Relaxed structures: Ag3PO4

In Ag3PO4, a fraction x of the P atoms was replaced by As. Every composition used one cell of 16 atoms with 2 of these sites, and the atoms and the lattice relaxed.

Ag3PO4 (R3c), relaxed in r2SCAN (VASP):
{"group": "R3c", "cell": {"a": 8.503, "c": 10.463}, "sites": [["Ag", "18b", 0.0349, 0.2657, 0.9983], ["O", "6a", 0, 0, 0.0791], ["O", "18b", 0.0861, 0.1982, 0.2756], ["P", "6a", 0, 0, 0.2292]]}

Ag6AsPO8 (R3), relaxed in PBEsol (VASP):
{"group": "R3", "cell": {"a": 8.476, "c": 10.663}, "sites": [["Ag", "9b", 0.0372, 0.265, 0.9987], ["Ag", "9b", 0.0448, 0.779, 0.5009], ["As", "3a", 0, 0, 0.2293], ["O", "3a", 0, 0, 0.0645], ["O", "3a", 0, 0, 0.5799], ["O", "9b", 0.0783, 0.8786, 0.7746], ["O", "9b", 0.0962, 0.2222, 0.2782], ["P", "3a", 0, 0, 0.7295]]}

Ag3AsO4 (R3c), relaxed in r2SCAN (VASP):
{"group": "R3c", "cell": {"a": 8.675, "c": 10.675}, "sites": [["Ag", "18b", 0.0305, 0.2628, 0.9959], ["As", "6a", 0, 0, 0.2307], ["O", "6a", 0, 0, 0.0688], ["O", "18b", 0.0965, 0.2151, 0.281]]}
